Relaxed structures: BaLaAgS3

In BaLaAgS3, every Ag atom was replaced by Na or K. Each began in the structure of BaLaAgS3, and the atoms and the lattice relaxed within its symmetry.

BaLaAgS3 (Cmcm), relaxed in r2SCAN (VASP):
{"group": "Cmcm", "cell": {"a": 4.254, "b": 13.783, "c": 10.784}, "sites": [["Ag", "4c", 0, 0.4726, 0.75], ["Ba", "4c", 0, 0.2523, 0.25], ["La", "4a", 0, 0, 0], ["S", "4c", 0, 0.0796, 0.75], ["S", "8f", 0, 0.3631, 0.5625]]}

BaLaAgS3 (Cmcm), relaxed in PBEsol (VASP):
{"group": "Cmcm", "cell": {"a": 4.189, "b": 13.528, "c": 10.632}, "sites": [["Ag", "4c", 0, 0.4727, 0.75], ["Ba", "4c", 0, 0.2522, 0.25], ["La", "4a", 0, 0, 0], ["S", "4c", 0, 0.0799, 0.75], ["S", "8f", 0, 0.3615, 0.563]]}

BaLaAgS3 (Cmcm), relaxed in r2SCAN-L (VASP):
{"group": "Cmcm", "cell": {"a": 4.247, "b": 13.747, "c": 10.739}, "sites": [["Ag", "4c", 0, 0.4725, 0.75], ["Ba", "4c", 0, 0.2521, 0.25], ["La", "4a", 0, 0, 0], ["S", "4c", 0, 0.0811, 0.75], ["S", "8f", 0, 0.3624, 0.5611]]}

BaLaAgS3 (Cmcm), relaxed in WC (SIESTA):
{"group": "Cmcm", "cell": {"a": 4.222, "b": 13.547, "c": 10.651}, "sites": [["Ag", "4c", 0, 0.4722, 0.75], ["Ba", "4c", 0, 0.2523, 0.25], ["La", "4a", 0, 0, 0], ["S", "4c", 0, 0.0804, 0.75], ["S", "8f", 0, 0.3602, 0.5609]]}

BaLaNaS3 (Cmcm), relaxed in r2SCAN (VASP):
{"group": "Cmcm", "cell": {"a": 4.373, "b": 13.887, "c": 10.838}, "sites": [["Ba", "4c", 0, 0.2527, 0.25], ["La", "4a", 0, 0, 0], ["Na", "4c", 0, 0.4798, 0.75], ["S", "4c", 0, 0.0826, 0.75], ["S", "8f", 0, 0.3667, 0.5579]]}

BaLaNaS3 (Cmcm), relaxed in PBEsol (VASP):
{"group": "Cmcm", "cell": {"a": 4.334, "b": 13.662, "c": 10.658}, "sites": [["Ba", "4c", 0, 0.2528, 0.25], ["La", "4a", 0, 0, 0], ["Na", "4c", 0, 0.4792, 0.75], ["S", "4c", 0, 0.0844, 0.75], ["S", "8f", 0, 0.3651, 0.5551]]}

BaLaNaS3 (Cmcm), relaxed in WC (SIESTA):
{"group": "Cmcm", "cell": {"a": 4.355, "b": 13.683, "c": 10.681}, "sites": [["Ba", "4c", 0, 0.2531, 0.25], ["La", "4a", 0, 0, 0], ["Na", "4c", 0, 0.4784, 0.75], ["S", "4c", 0, 0.0838, 0.75], ["S", "8f", 0, 0.3639, 0.5544]]}

BaLaKS3 (Cmcm), relaxed in PBEsol (VASP) (doubtful: the cell's symmetry or starting geometry may have kept it from a lower structure):
{"group": "Cmcm", "cell": {"a": 4.375, "b": 23.834, "c": 11.876}, "sites": [["Ba", "4c", 0, 0.4077, 0.75], ["K", "4c", 0, 0.4105, 0.25], ["La", "4a", 0, 0, 0], ["S", "4c", 0, 0.0077, 0.25], ["S", "8f", 0, 0.4219, 0.5031]]}

BaLaKS3 (Cmcm), relaxed in WC (SIESTA) (doubtful: the cell's symmetry or starting geometry may have kept it from a lower structure):
{"group": "Cmcm", "cell": {"a": 4.367, "b": 25.211, "c": 11.937}, "sites": [["Ba", "4c", 0, 0.4131, 0.75], ["K", "4c", 0, 0.415, 0.25], ["La", "4a", 0, 0, 0], ["S", "4c", 0, 0.0065, 0.25], ["S", "8f", 0, 0.4249, 0.5027]]}

BaLaKS3 (Cmcm), held on the lattice of BaLaAgS3, relaxed in r2SCAN (VASP):
{"group": "Cmcm", "cell": {"a": 4.254, "b": 13.783, "c": 10.783}, "sites": [["Ba", "4c", 0, 0.2578, 0.25], ["K", "4c", 0, 0.4622, 0.75], ["La", "4a", 0, 0, 0], ["S", "4c", 0, 0.0895, 0.75], ["S", "8f", 0, 0.3586, 0.5301]]}

BaLaKS3 (Cmcm), held on the lattice of BaLaAgS3, relaxed in PBEsol (VASP):
{"group": "Cmcm", "cell": {"a": 4.189, "b": 13.528, "c": 10.632}, "sites": [["Ba", "4c", 0, 0.2567, 0.25], ["K", "4c", 0, 0.4605, 0.75], ["La", "4a", 0, 0, 0], ["S", "4c", 0, 0.0905, 0.75], ["S", "8f", 0, 0.3566, 0.5281]]}

BaLaKS3 (Cmcm), held on the lattice of BaLaAgS3, relaxed in WC (SIESTA):
{"group": "Cmcm", "cell": {"a": 4.221, "b": 13.549, "c": 10.651}, "sites": [["Ba", "4c", 0, 0.2551, 0.25], ["K", "4c", 0, 0.4626, 0.75], ["La", "4a", 0, 0, 0], ["S", "4c", 0, 0.0909, 0.75], ["S", "8f", 0, 0.3559, 0.5297]]}
